Computed properties of SrMgIn2Al (I-4m2)

The starting structure is a calculated one from the Alexandria database (agm005022849).

How was it computed?
The geometry is from r2SCAN (500 eV cutoff) under symmetry constraints. Values from PBEsol follow a separate relaxation.

Computing times, on virtual CPUs of a shared AMD EPYC server
Method | k-points | One run
r2SCAN | 8×8×8 | 44 s on 1 CPU
PBEsol | 8×8×8 | 36 s on 1 CPU
r2SCAN+SOC | 8×8×8 | 93 s on 1 CPU
HSE06 | 7×7×7 | 69 s on 4 CPUs
HSE12 | 7×7×7 | 58 s on 4 CPUs
One run is the wall time to compute the 5-atom cell from scratch, at fixed geometry with those k-points, plus any analysis of its bands, orbitals and charges, which differs between methods.

The plasma energy is the unscreened one, from the bands' slopes on the Fermi surface, which was sampled on a fine grid of its own, and not on the k-mesh. It is not the plasmon's energy, which is shifted by transitions between bands. Among metals that have been measured, Drude fits to optical data mostly come within 10% of such values for simple and noble metals. They are up to about 40% lower for transition metals and their compounds, and lower still for strongly correlated ones. The mean over directions is a root mean square, and can be far from the value in any one direction: here the values in the basal plane and along c differ by a factor of up to 1.7. The resistivity is only the part that phonons cause in a perfect, ordered crystal, by the Boltzmann equation with harmonic phonons and no thermal expansion. In tests, half of 74 compounds measured 1.1 to 2 times r2SCAN's value, or 1.2 to 2.1 times PBEsol's, in part from their defects. A quarter measured more, carbides often several times as much, and a few about a third less than was computed. The mean over directions is the inverse of the mean conductivity, and is near a polycrystal's value.

Where are the atoms?
data_SrMgIn2Al
_symmetry_space_group_name_H-M 'I-4m2'
_symmetry_Int_Tables_number 119
_cell_length_a 4.602
_cell_length_b 4.602
_cell_length_c 12.404
_cell_angle_alpha 90
_cell_angle_beta 90
_cell_angle_gamma 90
loop_
_atom_site_label
_atom_site_fract_x
_atom_site_fract_y
_atom_site_fract_z
Mg1 0 0.5 0.25
Al1 0.5 0 0.25
Sr1 0 0 0
In1 0 0 0.3857

What does the calculation predict?
Method | Formation energy (eV/atom) | Volume per atom (Å³) | Resistivity from phonons at 300 K (mean over directions), in μΩ cm | Drude plasma energy (mean over directions), in eV
r2SCAN | −0.375 | 26.27 | 15.9 | 4.23
PBEsol | −0.299 | 25.64 | 17.3 | 4.23

It has no band gap in r2SCAN. It has none in HSE06 or HSE12 either.

What is known of its stability?
At 0 K, r2SCAN finds no imaginary vibration in a supercell of 135 atoms.